Relaxed structures: Ta3In

The outermost plane of In on both faces of a (110) film of Ta3In was replaced by Mg, Cd or Pb. The film has 12 atoms in its cell. They relaxed, at the in-plane lattice that an earlier step gave it.

A (110) film of Ta3In, about 7 Å thick, relaxed in PBEsol:
12
Lattice="6.3191 0 0 0 4.8212 0 0 0 17.8207" pbc="T T F"
In 3.16 2.411 6.142
Ta 1.406 0 6.586
Ta 4.913 0 6.586
Ta 0 2.411 6.624
Ta 0 0 8.91
In 3.16 0 8.91
Ta 1.522 2.411 8.91
Ta 4.798 2.411 8.91
Ta 1.406 0 11.234
Ta 4.913 0 11.234
Ta 0 2.411 11.197
In 3.16 2.411 11.678

A (110) film of Ta3In, about 7 Å thick, relaxed in r2SCAN:
12
Lattice="6.3191 0 0 0 4.8212 0 0 0 17.8207" pbc="T T F"
In 3.16 2.411 6.097
Ta 1.415 0 6.553
Ta 4.904 0 6.553
Ta 0 2.411 6.605
Ta 0 0 8.91
In 3.16 0 8.91
Ta 1.528 2.411 8.91
Ta 4.791 2.411 8.91
Ta 0 2.411 11.216
Ta 1.415 0 11.267
Ta 4.904 0 11.267
In 3.16 2.411 11.724

A (110) film of Ta3In, about 7 Å thick, with Mg for the outermost In, relaxed in PBEsol:
12
Lattice="6.3191 0 0 0 4.8212 0 0 0 18.537" pbc="T T F"
Mg 3.16 2.411 6.544
Ta 1.359 0 6.955
Ta 4.96 0 6.955
Ta 0 2.411 7.013
Ta 0 0 9.269
In 3.16 0 9.269
Ta 1.529 2.411 9.269
Ta 4.79 2.411 9.269
Ta 0 2.411 11.524
Ta 1.359 0 11.582
Ta 4.96 0 11.582
Mg 3.16 2.411 11.993

A (110) film of Ta3In, about 7 Å thick, with Mg for the outermost In, relaxed in r2SCAN:
12
Lattice="6.3191 0 0 0 4.8212 0 0 0 18.537" pbc="T T F"
Mg 3.16 2.411 6.533
Ta 1.365 0 6.918
Ta 4.954 0 6.918
Ta 0 2.411 6.991
Ta 0 0 9.269
In 3.16 0 9.269
Ta 1.528 2.411 9.269
Ta 4.791 2.411 9.269
Ta 0 2.411 11.546
Ta 1.365 0 11.619
Ta 4.954 0 11.619
Mg 3.16 2.411 12.004

A (110) film of Ta3In, about 7 Å thick, with Cd for the outermost In, relaxed in PBEsol:
12
Lattice="6.3191 0 0 0 4.8212 0 0 0 18.537" pbc="T T F"
Cd 3.16 2.411 6.651
Ta 1.376 0 6.937
Ta 4.943 0 6.937
Ta 0 2.411 6.999
Ta 0 0 9.269
In 3.16 0 9.269
Ta 1.511 2.411 9.269
Ta 4.808 2.411 9.269
Ta 0 2.411 11.538
Ta 1.376 0 11.6
Ta 4.943 0 11.6
Cd 3.16 2.411 11.886

A (110) film of Ta3In, about 7 Å thick, with Cd for the outermost In, relaxed in r2SCAN:
12
Lattice="6.3191 0 0 0 4.8212 0 0 0 18.537" pbc="T T F"
Cd 3.16 2.411 6.606
Ta 1.38 0 6.9
Ta 4.939 0 6.9
Ta 0 2.411 6.979
Ta 0 0 9.269
In 3.16 0 9.269
Ta 1.514 2.411 9.269
Ta 4.805 2.411 9.269
Ta 1.38 0 11.637
Ta 4.939 0 11.637
Ta 0 2.411 11.558
Cd 3.16 2.411 11.931

A (110) film of Ta3In, about 7 Å thick, with Pb for the outermost In, relaxed in PBEsol:
12
Lattice="6.3191 0 0 0 4.8212 0 0 0 18.537" pbc="T T F"
Pb 3.16 2.411 6.312
Ta 1.405 0 6.957
Ta 4.914 0 6.957
Ta 0 2.411 6.998
Ta 0 0 9.269
In 3.16 0 9.269
Ta 1.556 2.411 9.269
Ta 4.763 2.411 9.269
Ta 0 2.411 11.539
Ta 1.405 0 11.58
Ta 4.914 0 11.58
Pb 3.16 2.411 12.225

A (110) film of Ta3In, about 7 Å thick, with Pb for the outermost In, relaxed in r2SCAN:
12
Lattice="6.3191 0 0 0 4.8212 0 0 0 18.537" pbc="T T F"
Pb 3.16 2.411 6.265
Ta 1.409 0 6.925
Ta 4.91 0 6.925
Ta 0 2.411 6.982
Ta 0 0 9.269
In 3.16 0 9.269
Ta 1.561 2.411 9.269
Ta 4.758 2.411 9.269
Ta 1.409 0 11.612
Ta 4.91 0 11.612
Ta 0 2.411 11.555
Pb 3.16 2.411 12.272
